Crystal record: V2Mn2Co11Ge5 (R-3m)

The starting structure is that of Mn4Co11Ge5 (R-3m), with the Mn on one of its sites replaced by V.

Method
VASP relaxed the atoms and the lattice in PBE, with PBE PAW potentials (V_pv, Mn_pv, Co, Ge_d), a 520 eV cutoff, Gaussian smearing of 0.1 eV and 7×7×7 k-points along the computed cell's own vectors. The spins are collinear and spin–orbit coupling is left out, so no moment has an orbital part. An atom's moment is the part within a sphere round it, so the atoms' moments needn't add up to the cell's. In a test, such moments on V to Ni lay typically 0.2 to 0.4 μB from measured ordered moments.

Computing times, on virtual CPUs of a shared Intel Xeon server
Method | k-points | Work | Runs | Total CPU time
PBE (VASP) | 7×7×7 | 1 cell of 20 atoms, relaxed | 3 | 4.6 h
A total includes any relaxation, mostly from another method's geometry, and further runs for band edges, spin states, other properties or references, whose cells and meshes can differ.

The PBE formation energy is against the pure elements, each relaxed by the same method, and has no fitted corrections. In a test on known compounds, such values lay typically 0.05 eV per atom from measured enthalpies, and over 0.18 in one case of ten. It doesn't show whether the crystal is stable against other compounds.

Results
Net spin moment of the 20-atom cell: PBE gives 19.34 μB
Formation energy: PBE gives −0.210 eV/atom
Volume: PBE gives 11.83 Å³ per atom

In PBE the state given has parallel spins, and no gap or one of under 0.1 eV. Its spins started with sizes of 2.5 μB on V, 4 μB on Mn and 2.5 μB on Co. The crystal was relaxed from a start with parallel spins. No other order was tried, so the true one is left open. The relaxation kept the symmetry of the atoms and their starting spins. Any distortions of under 0.02 Å were then averaged out.

Structure
The crystal is trigonal, R-3m (No. 166, hexagonal axes), with a = 4.062 Å, c = 49.680 Å. These and the sites are of the conventional cell, and the computed one has 20 atoms.

Element | Site | Position | Spin moment in PBE (μB)
V | 6c | 0, 0, 0.3998 | 0.45
Mn | 6c | 0, 0, 0.2001 | 3.18
Co | 6c | 0, 0, 0.2507 | 0.98
Co | 6c | 0, 0, 0.4493 | 1.05
Co | 6c | 0, 0, 0.1500 | 1.10
Co | 6c | 0, 0, 0.3499 | 1.22
Co | 6c | 0, 0, 0.0497 | 1.02
Co | 3a | 0, 0, 0 | 1.44
Ge | 6c | 0, 0, 0.1002 | −0.02
Ge | 3b | 0, 0, 1/2 | −0.04
Ge | 6c | 0, 0, 0.3005 | −0.01